Relaxed structures: Rb2Ag2GeS4

In Rb2Ag2GeS4, one S atom in 16 (site 2 of 2) was replaced by P, As or Se. All runs used one cell of 36 atoms, in which the atoms and the lattice relaxed.

Rb2Ag2GeS4 (C2/c), relaxed in HSE06:
{"group": "C2/c", "cell": {"a": 7.686, "b": 22.512, "c": 6.399, "beta": 116.39}, "sites": [["Ag", "4e", 0, 0.3217, 0.75], ["Ag", "4e", 0, 0.4674, 0.75], ["Ge", "4e", 0, 0.3789, 0.25], ["Rb", "4e", 0, 0.0623, 0.75], ["Rb", "4e", 0, 0.193, 0.25], ["S", "8f", 0.1933, 0.3217, 0.1607], ["S", "8f", 0.1996, 0.4347, 0.5491]]}

Rb2Ag2GeS4 (C2/c), relaxed in PBEsol:
{"group": "C2/c", "cell": {"a": 7.469, "b": 21.891, "c": 6.298, "beta": 116.01}, "sites": [["Ag", "4e", 0, 0.321, 0.75], ["Ag", "4e", 0, 0.4657, 0.75], ["Ge", "4e", 0, 0.3777, 0.25], ["Rb", "4e", 0, 0.0614, 0.75], ["Rb", "4e", 0, 0.1918, 0.25], ["S", "8f", 0.2006, 0.3189, 0.1585], ["S", "8f", 0.2043, 0.436, 0.5522]]}

Rb2Ag2GeS4 (C2/c), relaxed in HSE12:
{"group": "C2/c", "cell": {"a": 7.671, "b": 22.45, "c": 6.389, "beta": 116.44}, "sites": [["Ag", "4e", 0, 0.3205, 0.25], ["Ag", "4e", 0, 0.4679, 0.25], ["Ge", "4e", 0, 0.3786, 0.75], ["Rb", "4e", 0, 0.0623, 0.25], ["Rb", "4e", 0, 0.1927, 0.75], ["S", "8f", 0.1938, 0.3214, 0.6615], ["S", "8f", 0.1995, 0.4344, 0.0488]]}

P substituting for S (site 2 of 2) in Rb2Ag2GeS4 (C2/c), 1 in 16, spin-polarized, relaxed in HSE06:
36
Lattice="7.7172 0.0316 -0.0337 2.0381 0.0111 11.4473 3.8123 -11.2652 -0.0194" pbc="T T T"
P 5.121 -1.209 0.206
S 8.772 -7.26 0.899
Ge 7.035 -8.544 1.436
Rb 7.04 -4.366 1.376
Ag 3.125 -3.986 1.379
Ag 3.067 -0.874 1.442
Rb 10.888 -9.813 1.562
S 5.281 -7.247 1.866
S 8.673 -1.439 2.571
S 7.682 -9.728 3.201
S 3.41 -4.023 3.747
Ag 5.566 -7.247 4.232
Ag 5.59 -10.568 4.295
Rb 9.405 -6.869 4.293
Ge 9.388 -2.716 4.262
Rb 5.525 -1.41 4.303
S 7.659 -4.011 4.786
S 11.172 -9.736 5.355
S 2.36 -1.477 5.996
S 5.874 -7.22 6.592
Rb 8.017 -9.847 7.081
Ge 11.869 -8.497 7.071
Rb 4.121 -4.348 7.132
Ag 7.982 -3.963 7.146
Ag 7.966 -0.703 7.122
S 10.124 -7.24 7.647
S 5.839 -1.485 8.176
S 12.595 -9.776 8.755
S 8.298 -3.938 9.504
Ag 10.484 -7.202 9.994
Rb 6.618 -6.881 9.96
Ge 6.523 -2.647 9.971
Rb 2.738 -1.391 9.956
Ag 10.584 -10.407 10.072
S 4.824 -4.029 10.467
S 8.436 -9.846 11.177

P substituting for S (site 2 of 2) in Rb2Ag2GeS4 (C2/c), 1 in 16, spin-polarized, relaxed in PBEsol:
36
Lattice="7.4994 0.0352 -0.0241 1.9944 0.0197 11.3207 3.6981 -10.9263 -0.0223" pbc="T T T"
P 5.044 -1.149 0.215
S 8.568 -6.962 0.871
Rb 6.828 -4.154 1.341
Ge 6.823 -8.234 1.443
Ag 3.06 -3.875 1.377
Ag 2.994 -0.868 1.382
Rb 10.584 -9.51 1.563
S 5.065 -6.932 1.874
S 0.931 -1.387 2.561
S 7.496 -9.431 3.196
S 3.395 -3.96 3.705
Ag 5.434 -10.226 4.233
Ag 5.407 -6.987 4.198
Rb 9.153 -6.669 4.245
Ge 9.139 -2.657 4.225
Rb 5.377 -1.341 4.244
S 7.387 -3.941 4.732
S 10.83 -9.469 5.274
S 2.326 -1.399 5.949
S 5.762 -6.947 6.516
Rb 7.786 -9.578 6.978
Ge 11.527 -8.22 6.995
Rb 3.984 -4.193 7.076
Ag 7.745 -3.858 7.05
Ag 7.746 -0.727 7.053
S 9.767 -6.972 7.579
S 5.651 -1.431 8.066
S 12.247 -9.52 8.683
S 8.134 -3.897 9.363
Rb 2.669 -1.345 9.845
Ag 10.189 -6.944 9.881
Rb 6.443 -6.713 9.851
Ge 6.368 -2.582 9.871
Ag 10.285 -10.032 10.021
S 4.657 -3.97 10.383
S 8.152 -9.57 11.077

P substituting for S (site 2 of 2) in Rb2Ag2GeS4 (C2/c), 1 in 16, spin-polarized, relaxed in r2SCAN:
36
Lattice="7.5891 0.0262 -0.0284 2.012 0.0216 11.4586 3.7563 -11.0771 -0.0286" pbc="T T T"
P 5.095 -1.186 0.174
S 8.658 -7.079 0.887
Ge 6.91 -8.35 1.44
Rb 6.912 -4.216 1.361
Ag 3.09 -4.005 1.386
Ag 3.069 -0.941 1.422
Rb 10.723 -9.654 1.555
S 5.161 -7.046 1.892
S 0.958 -1.428 2.602
S 7.58 -9.562 3.181
S 3.411 -3.995 3.747
Ag 5.47 -7.048 4.25
Ag 5.494 -10.297 4.289
Rb 9.255 -6.781 4.291
Ge 9.253 -2.694 4.261
Rb 5.451 -1.347 4.308
S 7.508 -3.976 4.781
S 10.959 -9.585 5.366
S 2.361 -1.439 5.987
S 5.805 -7.068 6.601
Rb 7.875 -9.72 7.069
Ge 11.664 -8.348 7.085
Ag 7.85 -3.96 7.133
Ag 7.855 -0.802 7.136
Rb 4.032 -4.248 7.154
S 9.911 -7.096 7.667
S 5.727 -1.463 8.194
S 12.391 -9.64 8.767
S 8.214 -3.928 9.479
Ag 10.319 -7.006 10.001
Rb 6.529 -6.816 9.962
Ge 6.443 -2.631 9.979
Rb 2.723 -1.34 9.989
Ag 10.386 -10.155 10.112
S 4.738 -4.015 10.493
S 8.243 -9.638 11.197

P substituting for S (site 2 of 2) in Rb2Ag2GeS4 (C2/c), 1 in 16, spin-polarized, relaxed in HSE12:
36
Lattice="7.704 0.0308 -0.0395 2.0259 0.0075 11.4283 3.8068 -11.2282 -0.019" pbc="T T T"
P 5.112 -1.221 0.211
S 8.758 -7.234 0.898
Ge 7.023 -8.514 1.426
Rb 7.03 -4.352 1.371
Ag 3.113 -3.993 1.374
Ag 3.058 -0.863 1.449
Rb 10.869 -9.782 1.547
S 5.273 -7.22 1.856
S 8.651 -1.445 2.567
S 7.666 -9.697 3.187
S 3.396 -4.019 3.743
Ag 5.556 -7.198 4.221
Ag 5.576 -10.542 4.286
Rb 9.385 -6.856 4.28
Ge 9.365 -2.718 4.252
Rb 5.508 -1.407 4.291
S 7.638 -4.007 4.773
S 11.151 -9.699 5.346
S 2.35 -1.483 5.988
S 5.864 -7.189 6.581
Rb 8 -9.81 7.066
Ge 4.144 -8.49 7.093
Rb 4.116 -4.327 7.116
Ag 7.963 -3.98 7.133
Ag 7.946 -0.689 7.104
S 10.106 -7.206 7.625
S 5.827 -1.476 8.176
S 12.573 -9.732 8.734
S 8.276 -3.936 9.492
Rb 6.602 -6.872 9.944
Rb 2.726 -1.387 9.931
Ag 10.555 -10.39 10.032
Ag 10.464 -7.157 9.973
Ge 6.504 -2.653 9.956
S 4.804 -4.027 10.442
S 8.416 -9.815 11.155

As substituting for S (site 2 of 2) in Rb2Ag2GeS4 (C2/c), 1 in 16, spin-polarized, relaxed in HSE06:
36
Lattice="7.7395 0.0321 -0.0425 2.0308 0.0261 11.4513 3.8229 -11.2948 -0.0382" pbc="T T T"
As 5.182 -1.213 0.265
S 8.804 -7.288 0.871
Ge 7.061 -8.558 1.42
Rb 7.102 -4.393 1.354
Ag 3.146 -3.921 1.362
Ag 3.004 -0.825 1.481
Rb 10.947 -9.803 1.586
S 5.317 -7.248 1.854
S 8.641 -1.446 2.576
S 7.698 -9.739 3.191
S 3.392 -4.013 3.738
Ag 5.595 -7.27 4.222
Ag 5.615 -10.607 4.288
Rb 9.438 -6.869 4.267
Ge 9.387 -2.72 4.255
Rb 5.523 -1.424 4.308
S 7.669 -4.032 4.774
S 11.206 -9.746 5.317
S 2.338 -1.474 5.995
S 5.887 -7.246 6.585
Ge 11.898 -8.518 7.04
Rb 8.043 -9.864 7.051
Rb 4.127 -4.362 7.109
Ag 7.996 -4.002 7.129
Ag 7.973 -0.706 7.121
S 10.155 -7.256 7.62
S 5.841 -1.505 8.144
S 12.606 -9.814 8.722
S 8.307 -3.961 9.483
Ge 6.528 -2.666 9.937
Rb 2.753 -1.403 9.926
Ag 10.587 -10.327 10.046
Ag 10.507 -7.19 9.968
Rb 6.614 -6.895 9.956
S 4.827 -4.039 10.452
S 8.446 -9.853 11.173

As substituting for S (site 2 of 2) in Rb2Ag2GeS4 (C2/c), 1 in 16, spin-polarized, relaxed in PBEsol:
36
Lattice="7.5191 0.0362 -0.0349 1.9835 0.027 11.3155 3.7066 -10.9715 -0.0346" pbc="T T T"
As 5.073 -1.158 0.283
S 8.601 -7.011 0.839
Rb 6.897 -4.205 1.319
Ge 6.85 -8.265 1.424
Ag 3.09 -3.75 1.351
Ag 2.901 -0.794 1.434
Rb 10.643 -9.515 1.59
S 5.106 -6.951 1.866
S 8.366 -1.371 2.543
S 7.518 -9.463 3.18
S 3.37 -3.948 3.689
Ag 5.469 -10.291 4.223
Ag 5.443 -7.033 4.19
Rb 9.192 -6.683 4.212
Ge 9.126 -2.668 4.216
Rb 5.37 -1.361 4.259
S 7.392 -3.977 4.722
S 10.869 -9.5 5.23
S 2.298 -1.4 5.944
S 5.777 -6.989 6.512
Rb 7.811 -9.615 6.958
Ge 11.554 -8.261 6.96
Rb 3.99 -4.222 7.041
Ag 7.757 -3.908 7.034
Ag 7.748 -0.729 7.05
S 9.795 -7.006 7.54
S 5.646 -1.458 8.022
S 12.254 -9.575 8.649
S 8.135 -3.922 9.344
Ag 10.205 -6.956 9.844
Rb 6.429 -6.736 9.845
Ge 6.356 -2.612 9.827
Rb 2.681 -1.363 9.811
Ag 10.287 -9.992 9.991
S 4.647 -3.991 10.357
S 8.156 -9.597 11.058

As substituting for S (site 2 of 2) in Rb2Ag2GeS4 (C2/c), 1 in 16, spin-polarized, relaxed in r2SCAN:
36
Lattice="7.61 0.0268 -0.0388 2.0023 0.0328 11.4609 3.7658 -11.1092 -0.0446" pbc="T T T"
As 5.154 -1.185 0.23
S 8.687 -7.115 0.856
Rb 6.979 -4.251 1.337
Ge 6.932 -8.369 1.424
Ag 3.108 -3.94 1.369
Ag 3.002 -0.895 1.458
Rb 10.78 -9.645 1.587
S 5.197 -7.049 1.881
S 8.511 -1.408 2.581
S 7.595 -9.575 3.172
S 3.391 -3.986 3.738
Ag 5.498 -7.074 4.24
Ag 5.52 -10.342 4.285
Rb 9.287 -6.785 4.265
Ge 9.25 -2.698 4.255
Rb 5.446 -1.36 4.313
S 7.515 -3.997 4.77
S 10.99 -9.601 5.327
S 2.342 -1.44 5.989
S 5.815 -7.096 6.594
Rb 7.898 -9.744 7.046
Ge 11.688 -8.372 7.053
Rb 4.039 -4.268 7.129
Ag 7.863 -3.999 7.117
Ag 7.861 -0.802 7.131
S 9.937 -7.115 7.635
S 5.731 -1.484 8.162
S 12.396 -9.677 8.736
S 8.22 -3.956 9.46
Ge 6.445 -2.654 9.945
Ag 10.33 -7.005 9.972
Rb 6.513 -6.835 9.96
Rb 2.737 -1.35 9.953
Ag 10.384 -10.089 10.082
S 4.736 -4.025 10.478
S 8.246 -9.652 11.19

As substituting for S (site 2 of 2) in Rb2Ag2GeS4 (C2/c), 1 in 16, spin-polarized, relaxed in HSE12:
36
Lattice="7.7277 0.0325 -0.0478 2.0197 0.0218 11.4326 3.8164 -11.2569 -0.0365" pbc="T T T"
As 5.173 -1.224 0.271
S 8.791 -7.262 0.872
Rb 7.092 -4.377 1.348
Ge 7.05 -8.528 1.413
Ag 3.135 -3.926 1.358
Ag 2.996 -0.814 1.486
Rb 10.929 -9.772 1.576
S 5.31 -7.222 1.844
S 8.623 -1.449 2.574
S 7.683 -9.706 3.181
S 3.379 -4.009 3.735
Ag 5.585 -7.218 4.212
Ge 9.366 -2.721 4.247
Ag 5.602 -10.582 4.279
Rb 9.42 -6.855 4.256
Rb 5.508 -1.423 4.295
S 7.65 -4.028 4.761
S 11.187 -9.709 5.31
S 2.329 -1.483 5.988
S 5.876 -7.212 6.575
Rb 8.026 -9.827 7.033
Ge 4.151 -8.511 7.073
Rb 4.122 -4.341 7.094
Ag 7.976 -4.018 7.116
Ag 7.952 -0.688 7.101
S 10.138 -7.222 7.6
S 5.83 -1.495 8.144
S 12.587 -9.766 8.703
S 8.283 -3.958 9.47
Ag 10.486 -7.147 9.95
Rb 6.596 -6.884 9.942
Ge 6.509 -2.67 9.922
Rb 2.738 -1.398 9.899
Ag 10.561 -10.31 10.009
S 4.807 -4.034 10.428
S 8.429 -9.824 11.154

Se substituting for S (site 2 of 2) in Rb2Ag2GeS4 (C2/c), 1 in 16, relaxed in HSE06:
36
Lattice="7.7153 0.0004 -0.0346 2.036 0.0105 11.4536 3.8571 -11.3085 -0.0273" pbc="T T T"
Se 5.288 -1.455 0.336
S 8.776 -7.302 0.862
Ge 7.019 -8.56 1.393
Rb 7.082 -4.4 1.377
Ag 3.164 -3.973 1.403
Rb 10.916 -9.857 1.471
Ag 3.066 -0.667 1.469
S 5.299 -7.246 1.906
S 0.986 -1.483 2.59
S 7.689 -9.805 3.123
S 3.445 -4.013 3.765
Rb 9.446 -6.922 4.249
Ag 5.607 -10.585 4.29
Ag 5.602 -7.274 4.262
Ge 1.703 -2.735 4.291
Rb 5.571 -1.424 4.273
S 7.688 -4.039 4.766
S 11.193 -9.818 5.362
S 2.391 -1.468 5.999
S 5.906 -7.282 6.618
Rb 8.035 -9.889 7.12
Ge 11.878 -8.572 7.083
Rb 4.159 -4.375 7.121
Ag 8.015 -4.053 7.113
Ag 8.012 -0.725 7.134
S 10.142 -7.282 7.61
S 5.901 -1.488 8.256
S 12.556 -9.844 8.789
S 8.332 -4.04 9.463
Ag 10.485 -10.543 10.017
Ag 10.468 -7.294 9.964
Rb 6.581 -6.942 9.998
Ge 6.583 -2.758 9.955
Rb 2.766 -1.403 9.983
S 4.847 -4.036 10.5
S 8.352 -9.807 11.139

Se substituting for S (site 2 of 2) in Rb2Ag2GeS4 (C2/c), 1 in 16, relaxed in PBEsol:
36
Lattice="7.4988 0.0087 -0.0317 1.9828 0.0036 11.3079 3.7367 -10.9975 -0.0171" pbc="T T T"
Se 5.147 -1.382 0.362
S 8.584 -7.043 0.84
Ge 6.819 -8.298 1.381
Rb 6.882 -4.255 1.366
Ag 3.074 -3.841 1.385
Rb 10.61 -9.594 1.471
Ag 2.942 -0.67 1.458
S 5.087 -6.988 1.903
S 8.402 -1.424 2.516
S 7.506 -9.555 3.111
S 3.404 -3.959 3.706
Ag 5.46 -10.268 4.239
Ag 5.448 -7.063 4.216
Rb 9.187 -6.752 4.196
Ge 9.146 -2.684 4.213
Rb 5.405 -1.362 4.231
S 7.408 -3.991 4.73
S 10.857 -9.574 5.28
S 2.347 -1.401 5.944
S 5.798 -7.023 6.53
Rb 7.806 -9.638 7.037
Ge 11.543 -8.306 6.997
Rb 4.039 -4.229 7.032
Ag 7.789 -3.97 7.035
Ag 7.784 -0.738 7.049
S 9.793 -7.019 7.527
S 5.706 -1.42 8.134
S 12.226 -9.593 8.704
S 8.159 -3.986 9.342
Ag 10.171 -7.082 9.838
Ge 6.395 -2.707 9.833
Ag 10.188 -10.21 9.892
Rb 6.395 -6.78 9.878
Rb 2.684 -1.351 9.853
S 4.649 -3.985 10.381
S 8.086 -9.577 10.99

Se substituting for S (site 2 of 2) in Rb2Ag2GeS4 (C2/c), 1 in 16, relaxed in r2SCAN:
36
Lattice="7.6 0.002 -0.0394 1.9986 0.0062 11.4534 3.7971 -11.1292 -0.0251" pbc="T T T"
Se 5.231 -1.416 0.323
S 8.676 -7.154 0.849
Ge 6.912 -8.404 1.393
Rb 6.986 -4.3 1.371
Ag 3.116 -3.954 1.403
Rb 10.757 -9.721 1.481
Ag 3.012 -0.75 1.464
S 5.19 -7.087 1.916
S 8.541 -1.453 2.564
S 7.597 -9.659 3.115
S 3.423 -3.991 3.758
Rb 9.304 -6.844 4.243
Ag 5.522 -10.323 4.292
Ag 5.519 -7.105 4.264
Ge 9.275 -2.715 4.256
Rb 5.481 -1.373 4.275
S 7.538 -4.017 4.773
S 10.997 -9.668 5.361
S 2.377 -1.44 5.996
S 5.843 -7.128 6.613
Rb 7.909 -9.763 7.121
Ge 11.694 -8.414 7.078
Rb 4.088 -4.278 7.12
Ag 7.889 -4.049 7.113
Ag 7.889 -0.812 7.13
S 9.951 -7.127 7.612
S 5.783 -1.465 8.254
S 12.381 -9.698 8.776
S 8.233 -4.021 9.455
Ag 10.319 -10.275 10.014
Ag 10.301 -7.13 9.958
Rb 6.47 -6.868 10.001
Ge 6.478 -2.739 9.952
Rb 2.718 -1.356 9.972
S 4.735 -4.013 10.508
S 8.189 -9.665 11.146

Se substituting for S (site 2 of 2) in Rb2Ag2GeS4 (C2/c), 1 in 16, relaxed in HSE12:
36
Lattice="7.7009 -0.0011 -0.0367 2.029 0.0098 11.4345 3.852 -11.277 -0.028" pbc="T T T"
Se 5.281 -1.462 0.336
S 8.761 -7.276 0.863
Ge 7.007 -8.528 1.391
Rb 7.074 -4.384 1.373
Ag 3.16 -3.991 1.401
Rb 10.895 -9.83 1.462
Ag 3.061 -0.654 1.464
S 5.289 -7.219 1.898
S 0.987 -1.484 2.591
S 7.675 -9.769 3.116
S 3.439 -4.011 3.763
Rb 9.429 -6.912 4.239
Ag 5.593 -10.569 4.279
Ag 5.592 -7.225 4.254
Ge 1.7 -2.737 4.285
Rb 5.559 -1.423 4.26
S 7.672 -4.037 4.753
S 11.172 -9.785 5.355
S 2.387 -1.476 5.989
S 5.894 -7.253 6.61
Rb 8.017 -9.86 7.1
Ge 11.856 -8.54 7.07
Rb 4.151 -4.356 7.11
Ag 7.998 -4.072 7.1
Ag 7.995 -0.71 7.117
S 10.121 -7.256 7.592
S 5.889 -1.488 8.249
S 12.532 -9.807 8.771
S 8.315 -4.037 9.449
Ag 10.447 -7.25 9.945
Ge 6.569 -2.76 9.94
Ag 10.46 -10.529 9.992
Rb 6.569 -6.931 9.98
Rb 2.758 -1.401 9.961
S 4.835 -4.033 10.478
S 8.334 -9.774 11.123
